Relaxed structures: Li2TaNbO6

In Li2TaNbO6, a fraction x of the Li atoms was replaced by Na. Every composition used one cell of 10 atoms with 2 of these sites, and the atoms and the lattice relaxed.

NaLiTaNbO6 (C2), relaxed in PBE (Quantum ESPRESSO):
{"group": "C2", "cell": {"a": 5.178, "b": 9.736, "c": 5.377, "beta": 99.27}, "sites": [["Li", "2b", 0, 0.3066, 0.5], ["Na", "2b", 0, 0.624, 0.5], ["Nb", "2a", 0, 0.8507, 0], ["O", "4c", 0.1745, 0.0083, 0.1914], ["O", "4c", 0.2437, 0.2201, 0.774], ["O", "4c", 0.25, 0.7973, 0.7786], ["Ta", "2a", 0, 0.1673, 0]]}
